Tetragonal PdPtAu6Zn8 from first principles

PdPtAu6Zn8 was derived from PtAu3Zn4 (P4/mmm) by replacing 50% of the Pt by Pd in an ordered pattern.

r2SCAN: meta-GGA DFT (VASP), gave the structure
PET-MAD-S 1.6: machine-learned potential, relaxed for itself
r2SCAN-L: meta-GGA DFT (VASP), relaxed for itself

Computing times, on virtual CPUs of a shared Intel Xeon server
Method | k-points | One run
r2SCAN (VASP) | 8×8×8 | 4.2 min on 16 CPUs
LAK (VASP) | 8×8×8 | 8.2 min on 16 CPUs
r2SCAN-L (VASP) | 8×8×8 | 2.5 min on 16 CPUs
PET-MAD-S 1.6 | n/a | under 1 s on 1 CPU
One run is the wall time to compute the 16-atom cell from scratch, at fixed geometry with those k-points, plus any analysis of its bands, orbitals and charges, which differs between methods.

The cell's proportions changed by 24% as it relaxed. Optical values are for the mean permittivity over polarisations, from direct transitions, broadened by 0.1 eV or more, and lack excitons, local fields and phonons. They have a k-mesh of their own (12×12×12), which can leave them a few per cent off. Free electrons have Gaussian fillings of 0.2 eV here, and an assumed damping of 0.1 eV. In tests on known metals, the reflectance of orange or red light was typically 5 points off, but up to 30 in coloured ones such as copper and gold. In tests on known crystals, the index and extinction at 193 nm were typically 0.1 off, and at times 0.6. r2SCAN-L is an orbital-free form of r2SCAN, which takes the density's Laplacian in place of the kinetic energy density. The density of states is a broadened average over interpolated bands, and can be 20% or more from the value at the Fermi level itself.

The crystal is tetragonal (I4/mmm). Its primitive cell in fractional coordinates:
a, b, c = 4.469, 4.469, 12.638 Å; α, β, γ = 100.18°, 100.18°, 90°
Zn 0.0578 0.5578 0.1157
Zn 0.5578 0.0578 0.1157
Zn 0.4422 0.9422 0.8843
Zn 0.9422 0.4422 0.8843
Zn 0.1861 0.6861 0.3722
Zn 0.6861 0.1861 0.3722
Zn 0.3139 0.8139 0.6278
Zn 0.8139 0.3139 0.6278
Pd 0 0 0
Pt 0.5 0.5 0
Au 0.2502 0.2502 0.5005
Au 0.7498 0.7498 0.4995
Au 0.1217 0.1217 0.2435
Au 0.6221 0.6221 0.2442
Au 0.3779 0.3779 0.7558
Au 0.8783 0.8783 0.7565

Property | Method and value
Formation energy (eV/atom) | r2SCAN gives −0.313, PET-MAD-S 1.6 gives −0.318, r2SCAN-L gives −0.270
Volume per atom (Å³) | r2SCAN gives 15.27, PET-MAD-S 1.6 gives 15.23, r2SCAN-L gives 15.65
Reflectance at 589 nm (%) | r2SCAN gives 75.7
Refractive index at 589 nm | r2SCAN gives 1.00
Extinction coefficient at 193 nm | r2SCAN gives 1.47
Density of states within 0.4 eV of E_F (states/eV per atom) | r2SCAN gives 0.26, r2SCAN-L gives 0.27

It has no band gap in r2SCAN.

At 0 K, PET-MAD-S 1.6 finds almost no stiffness against one strain.